Computed properties of AuHgPbAs2 (Cm)

This crystal was built from AuHgPbP2 (Cm; itself made from Au2PbP2 by substitution) by replacing P by As.

Structure relaxed by PBEsol in the program Quantum ESPRESSO. Relaxed separately: the machine-learned potential PET-MAD-S 1.6.

Computing times, on virtual CPUs of a shared server
Method | k-points | One run
PBEsol (Quantum ESPRESSO) | 10×10×3 | 5.5 min on 8 CPUs
PET-MAD-S 1.6 | n/a | under 1 s on 1 CPU
One run is the wall time to compute the 10-atom cell from scratch, at fixed geometry with those k-points, plus any analysis of its bands, orbitals and charges, which differs between methods.

An atom moved by 1.0 Å as the cell relaxed, so its bonds may not be those that it was built with. The cell's proportions changed by 24% as it relaxed. The density of states is a broadened average over interpolated bands, and can be 20% or more from the value at the Fermi level itself.

data_AuHgPbAs2
_symmetry_space_group_name_H-M 'Cm'
_symmetry_Int_Tables_number 8
_cell_length_a 11.73
_cell_length_b 3.583
_cell_length_c 12.58
_cell_angle_alpha 90
_cell_angle_beta 116.65
_cell_angle_gamma 90
loop_
_atom_site_label
_atom_site_fract_x
_atom_site_fract_y
_atom_site_fract_z
As1 0.7223 0 0.0095
As2 0.279 0 0.5516
As3 0.0602 0 0.9019
As4 0.8119 0 0.4323
Au1 0.0473 0 0.4953
Au2 0.722 0 0.2093
Hg1 0.0042 0 0.0957
Hg2 0.3244 0 0.8285
Pb1 0.4595 0 0.2792
Pb2 0.5692 0 0.6966

Property | PBEsol | PET-MAD-S 1.6
Formation energy (eV/atom) | 0.031 | 0.021
Volume per atom (Å³) | 23.63 | 24.76
Density of states at E_F (states/eV per atom) | 0.33 | n/a

It has no band gap in PBEsol.

At 0 K, PET-MAD-S 1.6 finds it unstable against strain. In PBEsol it is unstable against its elements.